Relaxed structures: GaSb

Hydrostatic pressure was applied to GaSb. The atoms and the lattice relaxed at each pressure.

GaSb (F-43m), relaxed in PBE+D3(BJ) (VASP):
{"group": "F-43m", "cell": {"a": 6.131}, "sites": [["Ga", "4a", 0, 0, 0], ["Sb", "4d", 0.25, 0.25, 0.75]]}

GaSb (F-43m), at 2 GPa, relaxed in PBE+D3(BJ) (VASP):
{"group": "F-43m", "cell": {"a": 6.055}, "sites": [["Ga", "4a", 0, 0, 0], ["Sb", "4d", 0.25, 0.25, 0.75]]}

GaSb (F-43m), at 4 GPa, relaxed in PBE+D3(BJ) (VASP):
{"group": "F-43m", "cell": {"a": 5.994}, "sites": [["Ga", "4a", 0, 0, 0], ["Sb", "4d", 0.25, 0.25, 0.75]]}

GaSb (F-43m), at 6 GPa, relaxed in PBEsol (Quantum ESPRESSO):
{"group": "F-43m", "cell": {"a": 5.923}, "sites": [["Ga", "4a", 0, 0, 0], ["Sb", "4d", 0.25, 0.25, 0.75]]}

GaSb (F-43m), at 6 GPa, relaxed in PBE+D3(BJ) (VASP):
{"group": "F-43m", "cell": {"a": 5.94}, "sites": [["Ga", "4a", 0, 0, 0], ["Sb", "4d", 0.25, 0.25, 0.75]]}

GaSb (F-43m), at 6 GPa, relaxed in r2SCAN+D4 (VASP):
{"group": "F-43m", "cell": {"a": 5.931}, "sites": [["Ga", "4a", 0, 0, 0], ["Sb", "4d", 0.25, 0.25, 0.75]]}

GaSb (F-43m), at 8 GPa, relaxed in PBEsol (Quantum ESPRESSO):
{"group": "F-43m", "cell": {"a": 5.876}, "sites": [["Ga", "4a", 0, 0, 0], ["Sb", "4d", 0.25, 0.25, 0.75]]}

GaSb (F-43m), at 8 GPa, relaxed in PBE+D3(BJ) (VASP):
{"group": "F-43m", "cell": {"a": 5.892}, "sites": [["Ga", "4a", 0, 0, 0], ["Sb", "4d", 0.25, 0.25, 0.75]]}

GaSb (F-43m), at 8 GPa, relaxed in r2SCAN+D4 (VASP):
{"group": "F-43m", "cell": {"a": 5.886}, "sites": [["Ga", "4a", 0, 0, 0], ["Sb", "4d", 0.25, 0.25, 0.75]]}
